Crystal record: Zr9Re4Ni (P63/mmc)

The starting structure is that of Hf9Re4Fe (P63/mmc), with Fe replaced by Ni, and Hf replaced by Zr.

VASP relaxed the atoms and the lattice in PBE, with PBE PAW potentials (Ni_pv, Zr_sv, Re), a 520 eV cutoff, Gaussian smearing of 0.1 eV and 4×4×3 k-points along the computed cell's own vectors. The spins are collinear and spin–orbit coupling is left out, so no moment has an orbital part. An atom's moment is the part within a sphere round it, so the atoms' moments needn't add up to the cell's.

Computing times, on virtual CPUs of a shared Intel Xeon server
Method | k-points | Work | Runs | Total CPU time
PBE (VASP) | 4×4×3 | 1 cell of 28 atoms, relaxed | 4 | 4.3 h
A total includes any relaxation, mostly from another method's geometry, and further runs for band edges, spin states, other properties or references, whose cells and meshes can differ.

The PBE formation energy is against the pure elements, each relaxed by the same method, and has no fitted corrections. In a test on known compounds, such values lay typically 0.05 eV per atom from measured enthalpies, and over 0.18 in one case of ten. It doesn't show whether the crystal is stable against other compounds.

Net spin moment of the 28-atom cell: PBE gives 0.00 μB
Formation energy: PBE gives −0.289 eV/atom
Volume: PBE gives 19.85 Å³ per atom

In PBE the state given has no atom with a moment of 0.1 μB or more, and no gap or one of under 0.1 eV. Its spins started with sizes of 1.5 μB on Ni. The crystal was first relaxed from a start with parallel spins, and one other pattern of signs was then tried at that geometry. That ended with much the same moments as the first. An order that wasn't tried may lie lower. The relaxation kept the symmetry of the atoms and their starting spins. Any distortions of under 0.02 Å were then averaged out.

The crystal is hexagonal, P63/mmc (No. 194), with a = 8.652 Å, c = 8.574 Å. These and the sites are of the conventional cell, and the computed one has 28 atoms.

Element | Site | Position | Spin moment in PBE (μB)
Ni | 2c | 1/3, 2/3, 1/4 | 0.00
Zr | 12k | 0.1973, 0.3946, 0.0570 | 0.00
Zr | 6h | 0.5424, 0.0849, 1/4 | 0.00
Re | 6h | 0.2167, 0.1084, 1/4 | 0.00
Re | 2a | 0, 0, 0 | 0.00